Computed properties of Cu2TlBSe4 (Ama2)

This crystal was derived from Cu2InBSe4 (I-4) by rearranging the Cu and In atoms into a pattern of space group Ama2, then replacing In by Tl.

VASP relaxed the cell in r2SCAN, with PBE PAW potentials (B, Cu, Se, Tl_d), a 520 eV cutoff, Gaussian smearing of 0.1 eV. A copy was also relaxed with PBEsol (VASP) and the machine-learned potential PET-OMat-S.

Computing times, on virtual CPUs of a shared AMD EPYC server
Method | k-points | One run
r2SCAN (VASP) | 5×5×4 | 6 min on 16 CPUs
PBEsol (VASP) | 5×5×4 | 2.9 min on 8 CPUs
PET-OMat-S | n/a | under 1 s on 1 CPU
One run is the wall time to compute the 16-atom cell from scratch, at fixed geometry with those k-points, plus any analysis of its bands, orbitals and charges, which differs between methods.

The density of states is a broadened average over interpolated bands, and can be 20% or more from the value at the Fermi level itself.

{"space_group": "Ama2 (No. 40)", "abc_angstrom": [7.779, 7.909, 11.002], "angles": [90, 90, 90], "sites": [["B", "4b", 0.25, 0.2481, 0.2483], ["Cu", "4a", 0, 0, 0.0126], ["Tl", "4a", 0, 0, 0.4838], ["Cu", "4b", 0.75, 0.2248, 0.2523], ["Se", "8c", 0.0272, 0.2796, 0.3556], ["Se", "4b", 0.25, 0.4831, 0.1538], ["Se", "4b", 0.25, 0.0387, 0.1381]]}

Formation energy (eV/atom): r2SCAN gives −0.173, PBEsol gives −0.100, PET-OMat-S gives −0.108
Volume per atom (Å³): r2SCAN gives 21.15, PBEsol gives 20.67, PET-OMat-S gives 21.67
Bulk modulus (GPa): PET-OMat-S gives 60
Density of states within 0.4 eV of E_F (states/eV per atom): r2SCAN gives 0.22, PBEsol gives 0.24

It has no band gap in r2SCAN, and the states at the Fermi level are mainly Cu d and Se p.

At 0 K, PET-OMat-S finds no imaginary vibration in a supercell of 64 atoms.